Computed properties of SrMg2F6 (C2/m)

SrMg2F6 was derived from SrZn2F6 (C2/m) by replacing Zn by Mg.

r2SCAN: meta-GGA DFT (VASP), gave the structure
HSE06: hybrid DFT (VASP), at the r2SCAN geometry
PBEsol: plane-wave DFT (GPAW), relaxed for itself
RPA@r2SCAN: random-phase approximation (VASP), at the r2SCAN geometry

Computing times, on virtual CPUs of a shared Intel Xeon server
Method | k-points | One run
r2SCAN (VASP) | 8×8×5 | not given
r2SCAN (GPAW) | 8×8×5 | 7.1 min on 8 CPUs
PBEsol (GPAW) | 8×8×5 | 2.3 min on 4 CPUs
HSE06 (VASP) | 5×5×3 | not given
RPA@r2SCAN (VASP) | n/a | not given
One run is the wall time to compute the 9-atom cell from scratch, at fixed geometry with those k-points, plus any analysis of its bands, orbitals and charges, which differs between methods. The RPA's time for a cell covers about twenty starts of its program, on the primitive cell and several k-meshes, which count as one run.

The RPA's numerical error is about 5 meV per atom in a crystal with a clear gap and 15 in one without, or at times three times that, so it doesn't resolve smaller differences.

data_SrMg2F6
_symmetry_space_group_name_H-M 'C2/m'
_symmetry_Int_Tables_number 12
_cell_length_a 9.888
_cell_length_b 3.911
_cell_length_c 7.324
_cell_angle_alpha 90
_cell_angle_beta 117.15
_cell_angle_gamma 90
loop_
_atom_site_label
_atom_site_fract_x
_atom_site_fract_y
_atom_site_fract_z
F1 0.0146 0 0.6795
F2 0.295 0 0.4273
F3 0.6637 0 0.1344
Mg1 0.1717 0 0.5886
Sr1 0 0 0

Sr has 6 F at 2.42 to 2.44 Å; Mg has 6 F at 1.94 to 2.05 Å.

At 0 K, the machine-learned potential SevenNet-0 finds no imaginary vibration in a supercell of 72 atoms.

Property | r2SCAN | HSE06 | PBEsol | RPA@r2SCAN
Band gap (eV) | 7.77 | 9.16 | 6.86 | n/a
Formation energy (eV/atom) | −3.967 | n/a | −3.636 | −3.906
Volume per atom (Å³) | 14.00 | n/a | 14.16 | n/a
Harmonic-mean electron mass (m_e) | 0.570 | n/a | 0.553 | n/a

In r2SCAN the gap is indirect; the valence edge is mainly F p; the conduction edge is mainly F s and Mg s.